Relaxed structures: Nb2TiC3

In Nb2TiC3, every Nb atom was replaced by Zr or Ta. Each began in the structure of Nb2TiC3, and the atoms and the lattice relaxed within its symmetry.

Zr2TiC3 (Immm), held on the lattice of Nb2TiC3, relaxed in PBE (GPAW):
{"group": "Immm", "cell": {"a": 3.137, "b": 4.432, "c": 9.405}, "sites": [["C", "2b", 0, 0.5, 0.5], ["C", "4j", 0, 0.5, 0.1586], ["Ti", "2c", 0, 0, 0.5], ["Zr", "4i", 0, 0, 0.1666]]}
